RuNi6Al7 (P4/mmm)

This crystal was built from IrNi6Al7 (P4/mmm; itself made from NiAl by substitution) by replacing Ir by Ru.

Method
PBE: plane-wave DFT (VASP), gave the structure
PET-OMat-S: machine-learned potential, relaxed for itself

Computing times, on virtual CPUs of a shared server
Method | k-points | One run
PBE (VASP) | 12×12×2 | 1.9 min on 8 CPUs
PET-OMat-S | n/a | under 1 s on 1 CPU
One run is the wall time to compute the 14-atom cell from scratch, at fixed geometry with those k-points, plus any analysis of its bands, orbitals and charges, which differs between methods.

The density of states is a broadened average over interpolated bands, and can be 20% or more from the value at the Fermi level itself. The properties listed below are for a state with no moment on Ni.

Properties
Property | PBE | PET-OMat-S
Formation energy (eV/atom) | −0.664 | −0.657
Volume per atom (Å³) | 12.35 | 12.28
Bulk modulus (GPa) | n/a | 161
Density of states within 0.4 eV of E_F (states/eV per atom) | 0.45 | n/a

It has no band gap in PBE, and the states at the Fermi level are mainly Ni d.

Stability
At 0 K, PET-OMat-S finds no imaginary vibration in a supercell of 56 atoms.

Structure
{"space_group": "P4/mmm (No. 123)", "abc_angstrom": [2.94, 2.94, 20.008], "angles": [90, 90, 90], "sites": [["Al", "2h", 0.5, 0.5, 0.0736], ["Al", "2h", 0.5, 0.5, 0.2168], ["Al", "2h", 0.5, 0.5, 0.3581], ["Al", "1d", 0.5, 0.5, 0.5], ["Ni", "2g", 0, 0, 0.1468], ["Ni", "2g", 0, 0, 0.2868], ["Ni", "2g", 0, 0, 0.4289], ["Ru", "1a", 0, 0, 0]]}